Relaxed structures: Na2CrO4

In Na2CrO4, a fraction x of the Cr atoms was replaced by S. Every composition used one cell of 14 atoms with 2 of these sites, and the atoms and the lattice relaxed.

Na2CrO4 (Cmcm), relaxed in LDA+U (SIESTA):
{"group": "Cmcm", "cell": {"a": 5.685, "b": 9.003, "c": 7.017}, "sites": [["Cr", "4c", 0, 0.1452, 0.25], ["Na", "4b", 0, 0.5, 0], ["Na", "4c", 0, 0.188, 0.75], ["O", "8f", 0, 0.2507, 0.061], ["O", "8g", 0.2356, 0.0382, 0.25]]}

Na4CrSO8 (Amm2), relaxed in LDA+U (SIESTA):
{"group": "Amm2", "cell": {"a": 6.929, "b": 5.577, "c": 8.863}, "sites": [["Cr", "2a", 0, 0, 0.1468], ["Na", "2a", 0, 0, 0.8092], ["Na", "2b", 0.5, 0, 0.1861], ["Na", "4c", 0.2577, 0, 0.503], ["O", "4c", 0.1904, 0, 0.254], ["O", "4c", 0.3247, 0, 0.7547], ["O", "4d", 0, 0.2411, 0.0392], ["O", "4e", 0.5, 0.2184, 0.952], ["S", "2b", 0.5, 0, 0.8519]]}

Na2SO4 (Cmcm), relaxed in LDA+U (SIESTA):
{"group": "Cmcm", "cell": {"a": 5.461, "b": 8.733, "c": 6.846}, "sites": [["Na", "4b", 0, 0.5, 0], ["Na", "4c", 0, 0.1893, 0.75], ["O", "8f", 0, 0.2477, 0.073], ["O", "8g", 0.2233, 0.0483, 0.25], ["S", "4c", 0, 0.1494, 0.25]]}
